Relaxed structures: W4S3Se5

The amount of Cl in W4S3Se5 was varied, by putting it in place of one Se atom (site 1 of 5) in cells of 36 and 12 atoms. In each cell the atoms and the lattice relaxed.

Cl substituting for Se (site 1 of 5) in W4S3Se5 (P3m1), 6.67% Cl, spin-polarized, relaxed in PBE+D3(BJ) (VASP):
{"group": "P31m", "cell": {"a": 5.574, "c": 25.13}, "sites": [["Cl", "1a", 0, 0, 0.4389], ["S", "1a", 0, 0, 0.8157], ["S", "1a", 0, 0, 0.9393], ["S", "2b", "1/3", "2/3", 0.8157], ["S", "2b", "1/3", "2/3", 0.9393], ["S", "3c", 0, 0.3334, 0.0552], ["Se", "1a", 0, 0, 0.3062], ["Se", "2b", "1/3", "2/3", 0.3051], ["Se", "2b", "1/3", "2/3", 0.4437], ["Se", "3c", 0, 0.3327, 0.5616], ["Se", "3c", 0, 0.3331, 0.1851], ["Se", "3c", 0, 0.3336, 0.6978], ["W", "1a", 0, 0, 0.1164], ["W", "1a", 0, 0, 0.6298], ["W", "2b", "1/3", "2/3", 0.1165], ["W", "2b", "1/3", "2/3", 0.6296], ["W", "3c", 0, 0.3333, 0.8775], ["W", "3c", 0, 0.3387, 0.374]]}

Cl substituting for Se (site 1 of 5) in W4S3Se5 (P3m1), 20% Cl, relaxed in PBE+D3(BJ) (VASP):
12
Lattice="3.203 0 0 -1.6015 2.7738 0 0 0 25.3723" pbc="T T T"
S 0 0 1.372
W 1.601 0.925 2.918
Se 0 0 4.646
Se 1.601 0.925 7.723
W 0 0 9.418
Cl 1.601 0.925 11.229
Se 0 0 14.318
W 1.601 0.925 16.035
Se 0 0 17.752
S 1.601 0.925 20.717
W 0 0 22.274
S 1.601 0.925 23.832
